Computed properties of SrPbHg2O2S2 (P3m1)

SrPbHg2O2S2 was built from SrPbZn2O2S2 (P3m1) by replacing Zn by Hg.

The geometry is from r2SCAN+rVV10 (our DFT code, 500 eV cutoff) under symmetry constraints. Single-point runs followed with the hybrid HSE06 (VASP). Values from rVV10 (our DFT code) follow a separate relaxation.

Computing times, on virtual CPUs of a shared AMD EPYC server
Method | k-points | One run
r2SCAN+rVV10 (our DFT code) | 8×8×2 | 47 s on 1 CPU
rVV10 (our DFT code) | 8×8×2 | 30 s on 1 CPU
r2SCAN+rVV10 (VASP) | 8×8×2 | not given
mBEEF (VASP) | 8×8×2 | not given
HSE03 (our DFT code) | 4×4×1 | 39 s on 1 CPU
HSE06 (VASP) | 4×4×1 | not given
One run is the wall time to compute the 8-atom cell from scratch, at fixed geometry with those k-points, plus any analysis of its bands, orbitals and charges, which differs between methods.

Spin-orbit coupling is left out of the properties listed below, though the crystal holds Hg and Pb. The formation energy's elemental references include the S8 molecule.

The crystal is trigonal (P3m1). Its primitive cell in POSCAR format:
SrPbHg2O2S2
1.0
4.0013 0 0
-2.0006 3.4652 0
0 0 12.4624
O S Hg Sr Pb
2 2 2 1 1
Direct
0.6667 0.3333 0.0528
0.6667 0.3333 0.5565
0 0 0.3194
0.3333 0.6667 0.8237
0.6667 0.3333 0.2264
0.6667 0.3333 0.7317
0 0 0.9964
0.3333 0.6667 0.4923

Sr has 3 O at 2.41 Å; Hg has 1 O at 2.16 to 2.18 and 3 S at 2.58 Å; Pb has 3 O at 2.45 Å.

At 0 K, r2SCAN+rVV10 finds no imaginary vibration at the zone centre.

Band gap (eV): r2SCAN+rVV10 gives 1.45, HSE06 gives 2.10, rVV10 gives 0.99
Formation energy (eV/atom): r2SCAN+rVV10 gives −1.136, rVV10 gives −1.087
Volume per atom (Å³): r2SCAN+rVV10 gives 21.60, rVV10 gives 22.67
Bulk modulus (GPa): rVV10 gives 60
Harmonic-mean electron mass (m_e): r2SCAN+rVV10 gives 0.285, rVV10 gives 0.262
Harmonic-mean hole mass (m_e): rVV10 gives 0.60

In r2SCAN+rVV10 the gap is direct; the valence edge is mainly S p.